Relaxed structures: Ag5CuSn2

The amount of Cd in Ag5CuSn2 was varied, by putting it in place of one Sn atom (site 4 of 4) in cells of 32 and 16 atoms. In each cell the atoms and the lattice relaxed.

Ag5CuSn2 (Pm), relaxed in r2SCAN:
{"group": "Pm", "cell": {"a": 7.887, "b": 4.683, "c": 7.91, "beta": 97.51}, "sites": [["Ag", "1a", 0.0487, 0, 0.7942], ["Ag", "1a", 0.2915, 0, 0.5393], ["Ag", "1a", 0.4183, 0, 0.9101], ["Ag", "1a", 0.5404, 0, 0.3043], ["Ag", "1a", 0.7927, 0, 0.0414], ["Ag", "1a", 0.9018, 0, 0.4098], ["Ag", "1b", 0.2104, 0.5, 0.9595], ["Ag", "1b", 0.4581, 0.5, 0.6941], ["Ag", "1b", 0.836, 0.5, 0.8338], ["Ag", "1b", 0.9567, 0.5, 0.2073], ["Cu", "1b", 0.3434, 0.5, 0.3401], ["Cu", "1b", 0.6938, 0.5, 0.455], ["Sn", "1a", 0.1741, 0, 0.1743], ["Sn", "1a", 0.6715, 0, 0.662], ["Sn", "1b", 0.081, 0.5, 0.5742], ["Sn", "1b", 0.5815, 0.5, 0.1006]]}

Ag5CuSn2 (Pm), relaxed in PBEsol:
{"group": "Pm", "cell": {"a": 7.787, "b": 4.647, "c": 7.812, "beta": 97.48}, "sites": [["Ag", "1a", 0.0478, 0, 0.7937], ["Ag", "1a", 0.2918, 0, 0.5394], ["Ag", "1a", 0.417, 0, 0.9104], ["Ag", "1a", 0.5415, 0, 0.303], ["Ag", "1a", 0.7923, 0, 0.0422], ["Ag", "1a", 0.9033, 0, 0.4105], ["Ag", "1b", 0.2089, 0.5, 0.9596], ["Ag", "1b", 0.4584, 0.5, 0.6956], ["Ag", "1b", 0.8353, 0.5, 0.834], ["Ag", "1b", 0.9567, 0.5, 0.2073], ["Cu", "1b", 0.345, 0.5, 0.3415], ["Cu", "1b", 0.6962, 0.5, 0.4544], ["Sn", "1a", 0.174, 0, 0.1742], ["Sn", "1a", 0.6714, 0, 0.6629], ["Sn", "1b", 0.0803, 0.5, 0.5745], ["Sn", "1b", 0.5802, 0.5, 0.0968]]}

Cd substituting for Sn (site 4 of 4) in Ag5CuSn2 (Pm), 12.5% Cd, relaxed in r2SCAN:
32
Lattice="-7.8294 4.7097 -0.0273 7.8294 4.7097 0.0273 1.134 4.7097 -7.7915" pbc="T T T"
Ag -0.528 9.423 -7.478
Ag 7.301 9.416 -7.451
Sn -2.215 7.065 -6.969
Sn 5.589 7.065 -6.974
Sn 2.299 4.715 -6.43
Sn 2.299 9.414 -6.43
Ag 0.586 11.774 -6.191
Ag 0.605 7.065 -6.144
Ag -2.815 9.423 -5.433
Ag 5.014 9.415 -5.406
Cu -4.415 7.065 -5.192
Cu 3.397 7.065 -5.16
Ag -0.081 4.734 -4.586
Ag -0.081 9.395 -4.586
Cu -1.777 7.065 -4.225
Cu 6.022 7.065 -4.212
Ag 2.782 4.727 -3.582
Ag 2.782 9.402 -3.582
Sn -6.735 7.065 -3.338
Cd 1.106 7.065 -3.286
Sn -2.181 4.714 -2.651
Sn -2.181 9.415 -2.651
Ag -3.913 7.065 -2.411
Ag 3.905 7.065 -2.375
Ag 0.62 4.714 -1.606
Ag 0.62 9.415 -1.606
Ag -1.091 7.065 -1.35
Ag -1.119 2.355 -1.299
Ag -4.439 4.709 -0.713
Ag 3.39 4.71 -0.686
Ag 1.694 2.355 -0.318
Ag 1.706 7.065 -0.338

Cd substituting for Sn (site 4 of 4) in Ag5CuSn2 (Pm), 12.5% Cd, relaxed in PBEsol:
32
Lattice="-7.7291 4.673 -0.041 7.7291 4.673 0.041 1.1055 4.673 -7.6939" pbc="T T T"
Ag -0.539 9.347 -7.376
Ag 7.19 9.345 -7.335
Sn -2.217 7.009 -6.926
Sn 5.489 7.009 -6.913
Sn -5.471 9.348 -6.394
Sn 2.259 9.344 -6.353
Ag 0.579 7.009 -6.066
Ag 0.557 11.682 -6.108
Ag -2.773 9.35 -5.382
Ag 4.956 9.342 -5.34
Cu -4.354 7.009 -5.116
Cu 3.351 7.009 -5.07
Ag -0.076 4.695 -4.521
Ag -0.076 9.324 -4.521
Cu -1.731 7.009 -4.189
Cu 5.965 7.009 -4.159
Ag 2.744 4.689 -3.536
Ag 2.744 9.329 -3.536
Sn -6.653 7.009 -3.306
Cd 1.085 7.009 -3.243
Sn -2.165 4.675 -2.615
Sn -2.165 9.344 -2.615
Ag -3.863 7.009 -2.378
Ag 3.857 7.009 -2.328
Ag 0.601 4.678 -1.591
Ag 0.601 9.341 -1.591
Ag -1.109 2.336 -1.281
Ag -1.09 7.009 -1.325
Ag -4.395 4.674 -0.713
Ag 3.335 4.672 -0.672
Ag 1.655 2.336 -0.311
Ag 1.665 7.009 -0.328

Cd substituting for Sn (site 4 of 4) in Ag5CuSn2 (Pm), 25% Cd, relaxed in r2SCAN:
16
Lattice="0 -4.7232 0 -7.8104 0 -0.0322 1.1261 0 -7.7421" pbc="T T T"
Ag -0.539 0 -7.439
Sn -2.22 -2.362 -6.942
Sn -5.538 0 -6.393
Ag 0.6 -2.362 -6.129
Ag -2.818 0 -5.411
Cu -4.429 -2.362 -5.16
Ag -0.074 0 -4.556
Cu -1.792 -2.362 -4.195
Ag -5.045 0 -3.577
Cd -6.72 -2.362 -3.314
Sn -2.153 0 -2.643
Ag -3.923 -2.362 -2.391
Ag -7.191 0 -1.628
Ag -1.09 -2.362 -1.334
Ag -4.434 0 -0.716
Ag -6.109 -2.362 -0.368

Cd substituting for Sn (site 4 of 4) in Ag5CuSn2 (Pm), 25% Cd, relaxed in PBEsol:
16
Lattice="0 -4.685 0 -7.7097 0 -0.0391 1.1043 0 -7.6493" pbc="T T T"
Ag -0.539 0 -7.34
Sn -2.214 -2.343 -6.894
Sn -5.468 0 -6.338
Ag 0.579 -2.343 -6.05
Ag -2.771 0 -5.356
Cu -4.368 -2.343 -5.082
Ag -0.068 0 -4.492
Cu -1.739 -2.343 -4.156
Ag -4.981 0 -3.547
Cd -6.636 -2.343 -3.278
Sn -2.142 0 -2.605
Ag -3.868 -2.343 -2.357
Ag -7.108 0 -1.624
Ag -1.086 -2.343 -1.309
Ag -4.386 0 -0.712
Ag -6.048 -2.343 -0.368
